Trigonal Mg2LaPt9 from first principles

Mg2LaPt9 was modelled from Mg2LaNi9 (R-3m) by replacing Ni by Pt.

Method
Structure relaxed by PBEsol in the program VASP. Also run on that structure: LAK (VASP). Relaxed separately: the machine-learned potential PET-OMat-S.

Computing times, on virtual CPUs of a shared server
Method | k-points | One run
PBEsol (VASP) | 7×7×7 | 3 min on 4 CPUs
LAK (VASP) | 7×7×7 | 7.2 min on 8 CPUs
PET-OMat-S | n/a | under 1 s on 1 CPU
One run is the wall time to compute the 12-atom cell from scratch, at fixed geometry with those k-points, plus any analysis of its bands, orbitals and charges, which differs between methods.

The density of states is a broadened average over interpolated bands, and can be 20% or more from the value at the Fermi level itself.

Properties
Method | Formation energy (eV/atom) | Volume per atom (Å³) | Bulk modulus (GPa) | Density of states within 0.4 eV of E_F (states/eV per atom)
PBEsol | −0.631 | 17.57 | n/a | 0.64
PET-OMat-S | −0.672 | 18.23 | 161 | n/a
LAK | n/a | n/a | n/a | 0.58

It has no band gap in PBEsol, and the states at the Fermi level are mainly Pt d.

Stability
At 0 K, PET-OMat-S finds no imaginary vibration in a supercell of 48 atoms.

Structure
The crystal is trigonal (R-3m). Its primitive cell in POSCAR format:
Mg2LaPt9
1.0
-5.305 0 0
-2.6525 -4.5942 0
2.6525 1.5314 8.6503
Mg Pt La
2 9 1
Direct
0.1455 0.1455 0.4366
0.8545 0.8545 0.5634
0.4113 0.9184 0.7409
0.4113 0.4113 0.7409
0.9184 0.4113 0.7409
0.5887 0.0816 0.2591
0.5887 0.5887 0.2591
0.6666 0.6666 0.9998
0.0816 0.5887 0.2591
0.5 0.5 0.5
0.3334 0.3334 0.0002
0 0 0